Relaxed structures: Mn2ZnAl

Shear strain was applied to Mn2ZnAl between [110] and [001]. The strain is the decrease of the right angle between them, in hundredths of a radian. Only the atoms relaxed in the strained cells.

Mn2ZnAl (P4/mmm), +0.75% shear strain between [110] and [001], spin-polarized, relaxed in PBEsol (GPAW):
{"group": "C2/m", "cell": {"a": 3.833, "b": 3.833, "c": 6.947, "beta": 90.43}, "sites": [["Al", "2d", 0, 0.5, 0.5], ["Mn", "4i", 0.0002, 0, 0.75], ["Zn", "2b", 0, 0.5, 0]]}

Mn2ZnAl (P4/mmm), +1.5% shear strain between [110] and [001], spin-polarized, relaxed in PBEsol (GPAW):
{"group": "C2/m", "cell": {"a": 3.834, "b": 3.833, "c": 6.947, "beta": 90.86}, "sites": [["Al", "2d", 0, 0.5, 0.5], ["Mn", "4i", 0.0004, 0, 0.75], ["Zn", "2b", 0, 0.5, 0]]}

Mn2ZnAl (P4/mmm), +2.25% shear strain between [110] and [001], spin-polarized, relaxed in PBEsol (GPAW):
{"group": "C2/m", "cell": {"a": 3.834, "b": 3.833, "c": 6.947, "beta": 91.29}, "sites": [["Al", "2d", 0, 0.5, 0.5], ["Mn", "4i", 0.0007, 0, 0.75], ["Zn", "2b", 0, 0.5, 0]]}
